Relaxed structures: NbO2

In NbO2, a fraction x of the Nb atoms was replaced by W. Every composition used one cell of 12 atoms with 4 of these sites, and the atoms and the lattice relaxed.

NbWO4 (F222), relaxed in LDA (VASP):
{"group": "F222", "cell": {"a": 5.593, "b": 5.595, "c": 8.37}, "sites": [["Nb", "4c", 0.25, 0.25, 0.25], ["O", "8g", 0, 0, 0.2499], ["O", "8h", 0.25, 0.25, 0.5038], ["W", "4a", 0, 0, 0]]}

WO2 (Fddd), relaxed in LDA (VASP):
{"group": "Fddd", "origin": 2, "cell": {"a": 5.573, "b": 5.579, "c": 8.113}, "sites": [["O", "16g", 0.125, 0.125, 0.368], ["W", "8b", 0.125, 0.125, 0.625]]}
